Relaxed structures: InAlAs2

Films of InAlAs2 with (10-10) faces were cut to different thicknesses. Each has the bulk's composition, and bare surfaces. The in-plane lattice was held at the bulk's, and all atoms relaxed.

The (10-10) surface of InAlAs2 (P-3m1), 6.7 Å film, relaxed in r2SCAN (VASP):
8
Lattice="3.8665 0 0 0 6.3985 0 0 0 18.5423" pbc="T T F"
As 0 1.915 6.499
In 1.933 0.212 7.646
Al 1.933 3.019 7.884
As 0 4.668 8.416
As 1.933 1.731 10.126
Al 0 3.379 10.659
In 0 6.187 10.897
As 1.933 4.484 12.044

The (10-10) surface of InAlAs2 (P-3m1), 6.7 Å film, relaxed in PBEsol (VASP):
8
Lattice="3.8403 0 0 0 6.4298 0 0 0 18.5423" pbc="T T F"
As 0 1.957 6.531
In 1.92 0.234 7.672
Al 1.92 3.042 7.927
As 0 4.702 8.379
As 1.92 1.728 10.163
Al 0 3.388 10.615
In 0 6.196 10.87
As 1.92 4.473 12.011

The (10-10) surface of InAlAs2 (P-3m1), 10.0 Å film, relaxed in r2SCAN (VASP):
12
Lattice="3.8665 0 0 0 6.3985 0 0 0 21.8677" pbc="T T F"
As 0 2.304 6.408
In 1.933 0.437 7.387
Al 1.933 3.307 7.877
As 0 4.905 8.535
As 1.933 1.843 9.937
In 0 0 10.934
Al 0 3.199 10.934
As 1.933 4.555 11.931
As 0 1.493 13.333
Al 1.933 3.092 13.991
In 1.933 5.961 14.481
As 0 4.094 15.46

The (10-10) surface of InAlAs2 (P-3m1), 10.0 Å film, relaxed in PBEsol (VASP):
12
Lattice="3.8403 0 0 0 6.4298 0 0 0 21.8677" pbc="T T F"
As 0 2.288 6.448
In 1.92 0.401 7.433
Al 1.92 3.297 7.9
As 0 4.896 8.562
As 1.92 1.828 9.961
In 0 0 10.934
Al 0 3.215 10.934
As 1.92 4.602 11.906
As 0 1.534 13.306
Al 1.92 3.133 13.968
In 1.92 6.029 14.435
As 0 4.142 15.42

The (10-10) surface of InAlAs2 (P-3m1), 13.3 Å film, relaxed in r2SCAN (VASP):
16
Lattice="3.8665 0 0 0 6.3985 0 0 0 25.1932" pbc="T T F"
As 0 2.888 6.314
In 1.933 1.003 7.174
Al 1.933 3.812 7.869
As 0 5.478 8.238
As 1.933 2.376 9.913
In 0 0.25 10.667
Al 0 3.323 11.292
As 1.933 4.863 12.067
As 0 1.535 13.126
Al 1.933 3.075 13.901
In 1.933 6.148 14.526
As 0 4.023 15.28
As 1.933 0.92 16.955
Al 0 2.586 17.324
In 0 5.395 18.019
As 1.933 3.511 18.88

The (10-10) surface of InAlAs2 (P-3m1), 13.3 Å film, relaxed in PBEsol (VASP):
16
Lattice="3.8403 0 0 0 6.4298 0 0 0 25.1932" pbc="T T F"
As 0 2.865 6.359
In 1.92 0.973 7.249
Al 1.92 3.793 7.901
As 0 5.474 8.249
As 1.92 2.361 9.951
In 0 0.242 10.667
Al 0 3.361 11.311
As 1.92 4.913 12.072
As 0 1.517 13.121
Al 1.92 3.068 13.882
In 1.92 6.188 14.526
As 0 4.069 15.242
As 1.92 0.956 16.944
Al 0 2.637 17.292
In 0 5.457 17.945
As 1.92 3.565 18.834
